Relaxed structures: In5Al

One point defect at a time was put into In5Al: In vacancy (site 2 of 3); In vacancy (site 3 of 3); H interstitial. The perfect cell has 36 atoms. Its lattice was held, and the atoms relaxed.

In5Al (Cmmm), relaxed in PBEsol:
{"group": "Cmmm", "cell": {"a": 5.044, "b": 13.203, "c": 4.36}, "sites": [["Al", "2c", 0, 0.5, 0.5], ["In", "2a", 0, 0, 0], ["In", "4i", 0, 0.3422, 0], ["In", "4j", 0, 0.167, 0.5]]}

A neutral In vacancy (site 2 of 3) in In5Al (Cmmm), 36-atom cell, relaxed in r2SCAN (doubtful: the cells may differ in a second way, such as a distortion that only some of them made, so their differences needn't come from the stated change):
35
Lattice="7.6456 6.6503 0 7.6456 -6.6503 0 5.0971 0 -8.7766" pbc="T T T"
In 6.04 -0.187 -8.678
In 10.673 4.824 -8.625
In 12.978 2.001 -8.407
In 12.166 -4.668 -6.951
In 10.249 2.057 -6.826
Al 17.335 0.149 -6.653
In 15.609 2.649 -6.708
In 14.808 -2.233 -6.593
In 10.289 -1.987 -6.5
Al 12.616 -0.148 -6.379
In 13.032 4.485 -6.427
Al 7.841 -0.32 -6.249
In 10.003 4.491 -4.864
In 15.086 0.156 -4.596
In 7.734 2.055 -4.557
In 12.743 -2.66 -4.388
In 5.097 0.171 -4.388
In 12.743 2.177 -4.388
In 10.106 -4.595 -4.219
In 10.4 0.156 -4.181
In 7.837 -2.159 -3.912
Al 2.353 -0.32 -2.527
Al 12.87 -0.148 -2.398
In 4.808 -2.166 -2.349
In 7.551 4.664 -2.277
In 10.678 -2.233 -2.183
Al 8.15 0.149 -2.124
In 9.877 2.649 -2.068
In 7.591 -4.593 -1.951
In 5.674 1.982 -1.825
In 12.507 2.001 -0.369
In 7.167 -1.826 -0.152
In 4.154 -0.187 -0.098
In 10.194 -4.158 0
In 10.194 -0.119 0

A neutral In vacancy (site 2 of 3) in In5Al (Cmmm), 36-atom cell, relaxed in PBEsol:
35
Lattice="7.5667 6.6016 0 7.5667 -6.6016 0 5.0445 0 -8.7194" pbc="T T T"
In 17.914 -1.853 -8.671
In 5.868 -0.268 -8.693
In 12.605 2.008 -8.641
In 12.51 -4.513 -6.749
In 10.085 2.051 -6.738
In 15.231 2.442 -6.69
In 10.097 -2.121 -6.47
In 14.986 -2.13 -6.548
Al 17.587 0.095 -6.48
In 12.709 4.382 -6.517
Al 12.532 -0.048 -6.409
Al 7.608 -0.193 -6.282
In 10.04 4.383 -4.606
In 15.117 0.145 -4.493
In 7.524 2.125 -4.456
In 12.611 -2.262 -4.36
In 5.044 0.016 -4.36
In 12.611 2.124 -4.36
In 10.132 -4.476 -4.264
In 10.105 0.145 -4.226
In 7.616 -2.219 -4.114
Al 2.481 -0.193 -2.438
Al 12.69 -0.048 -2.311
In 4.947 -2.22 -2.203
In 10.236 -2.13 -2.171
Al 7.635 0.095 -2.24
In 7.558 4.48 -2.249
In 7.57 -4.551 -1.981
In 5.145 2.088 -1.97
In 9.991 2.442 -2.03
In 12.617 2.008 -0.078
In 10.089 -4.213 0
In 7.308 -1.853 -0.048
In 4.221 -0.268 -0.026
In 10.089 0.018 0

A neutral In vacancy (site 3 of 3) in In5Al (Cmmm), 36-atom cell, relaxed in r2SCAN (doubtful: the cells may differ in a second way, such as a distortion that only some of them made, so their differences needn't come from the stated change):
35
Lattice="7.6456 6.6503 0 7.6456 -6.6503 0 5.0971 0 -8.7766" pbc="T T T"
In 12.262 2.436 -8.769
In 12.284 -2.481 -8.598
In 14.412 0.108 -8.071
In 17.106 1.807 -8.107
In 13.125 4.413 -6.655
In 12.967 -4.748 -6.611
In 15.291 -2.537 -6.582
Al 7.646 -0.171 -6.582
Al 11.932 -0.229 -6.632
In 9.969 1.902 -6.553
In 9.812 -2.238 -6.51
Al 18.65 -0.229 -6.533
In 16.17 0.108 -5.094
In 13.476 1.807 -5.058
In 10.653 4.169 -4.566
In 10.675 -4.214 -4.396
In 7.602 1.845 -4.325
In 7.577 -1.96 -4.215
In 13.204 -1.347 -4.22
In 10.327 -0.06 -4.019
In 5.076 -0.032 -3.888
In 8.13 4.517 -2.678
In 7.911 -4.58 -2.592
Al 2.53 0.066 -2.406
In 5.097 -2.84 -2.194
Al 12.743 0.87 -2.194
In 5.097 2.952 -2.194
Al 7.664 0.066 -1.982
In 9.929 2.07 -1.797
In 9.71 -2.133 -1.71
In 5.118 -0.032 -0.5
In 15.159 -0.06 -0.369
In 2.618 -1.96 -0.174
In 12.282 -1.347 -0.168
In 2.592 1.845 -0.064

A neutral In vacancy (site 3 of 3) in In5Al (Cmmm), 36-atom cell, relaxed in PBEsol:
35
Lattice="7.5667 6.6016 0 7.5667 -6.6016 0 5.0445 0 -8.7194" pbc="T T T"
In 17.607 -1.721 -8.552
In 5.08 0.051 -8.65
In 17.289 1.701 -8.226
In 14.494 0.265 -7.978
Al 11.824 -0.155 -6.939
In 9.955 2.141 -6.757
In 9.668 -2.247 -6.719
In 15.133 -2.405 -6.54
Al 7.567 0.022 -6.54
In 13.032 4.354 -6.36
In 12.746 -4.46 -6.322
Al 18.443 -0.155 -6.14
In 15.773 0.265 -5.101
In 12.978 1.701 -4.853
In 12.66 -1.721 -4.527
In 10.054 0.051 -4.429
In 10.328 -4.104 -4.287
In 10.273 4.13 -4.338
In 7.595 2.061 -4.178
In 7.721 -2.097 -4.129
In 5.231 -0.105 -3.872
In 7.546 4.868 -2.552
Al 2.547 -0.013 -2.486
In 7.692 -4.692 -2.419
In 5.044 -2.931 -2.18
Al 12.611 0.284 -2.18
In 5.044 2.662 -2.18
Al 7.542 -0.013 -1.874
In 9.964 1.91 -1.94
In 10.109 -1.734 -1.808
In 4.858 -0.105 -0.488
In 2.494 2.061 -0.182
In 9.935 4.505 -0.23
In 7.328 2.497 -0.073
In 7.383 -2.472 -0.021

A neutral H interstitial in In5Al (Cmmm), 36-atom cell, relaxed in r2SCAN (doubtful: the cells may differ in a second way, such as a distortion that only some of them made, so their differences needn't come from the stated change):
37
Lattice="7.6456 6.6503 0 7.6456 -6.6503 0 5.0971 0 -8.7766" pbc="T T T"
In 17.867 1.926 -8.637
In 15.509 -0.165 -8.465
In 12.882 -2.05 -8.409
In 10.116 -2.195 -6.82
Al 7.213 0.175 -6.834
In 10.751 2.148 -6.816
Al 13.195 0.25 -6.572
In 15.298 2.446 -6.606
In 12.706 4.707 -6.544
In 12.573 -4.582 -6.398
In 15.712 -2.688 -6.447
Al 17.733 -0.165 -6.432
In 10.711 -0.102 -4.7
In 13.092 -2.107 -4.639
In 7.652 -1.666 -4.475
In 15.426 0.056 -4.523
In 10.002 -4.287 -4.377
In 12.939 2.344 -4.407
In 8.011 1.593 -4.324
In 4.468 -0.017 -4.169
In 10.197 4.18 -4.206
Al 13.084 0.094 -2.372
In 7.64 4.404 -2.358
In 7.59 -4.04 -2.257
Al 2.138 0.041 -2.278
In 4.992 2.506 -2.258
In 10.387 -1.907 -2.248
Al 6.593 0.101 -2.221
In 10.457 1.742 -2.156
In 4.868 -2.364 -1.91
H 7.636 -0.826 -1.276
In 7.888 2.012 -0.286
In 7.614 -6.488 -0.214
In 9.997 -4.316 -0.205
In 9.905 4.498 -0.123
In 4.468 0.122 -0.028
In 5.326 4.62 -0.019

A neutral H interstitial in In5Al (Cmmm), 36-atom cell, relaxed in PBEsol:
37
Lattice="7.5667 6.6016 0 7.5667 -6.6016 0 5.0445 0 -8.7194" pbc="T T T"
In 17.686 1.905 -8.675
In 12.58 -2.102 -8.519
In 15.169 -0.021 -8.424
Al 7.532 -0.009 -6.803
In 9.973 -2.284 -6.683
In 10.226 2.298 -6.645
In 12.623 4.584 -6.583
In 12.604 -4.582 -6.504
Al 12.685 0.12 -6.544
In 15.045 2.332 -6.453
In 15.246 -2.333 -6.409
Al 17.57 -0.042 -6.36
In 10.218 -0.022 -4.644
In 12.673 -2.093 -4.531
In 7.507 -1.82 -4.399
In 7.626 1.833 -4.447
In 12.641 2.184 -4.354
In 10.02 -4.324 -4.34
In 15.238 0.057 -4.323
In 4.741 -0.01 -4.231
In 10.103 4.327 -4.227
Al 12.882 0.035 -2.313
In 7.571 4.271 -2.321
In 7.63 -4.135 -2.218
In 10.179 -1.867 -2.199
Al 2.455 0.062 -2.196
Al 6.887 0.21 -2.172
In 10.078 1.839 -2.171
In 4.893 2.428 -2.201
In 4.99 -2.318 -2.059
H 8.062 -0.876 -1.571
In 7.712 -6.546 -0.227
In 10.025 4.362 -0.169
In 10.088 -4.315 -0.072
In 12.731 -1.914 -0.006
In 4.861 0.046 -0.016
In 7.584 2.119 -0.038
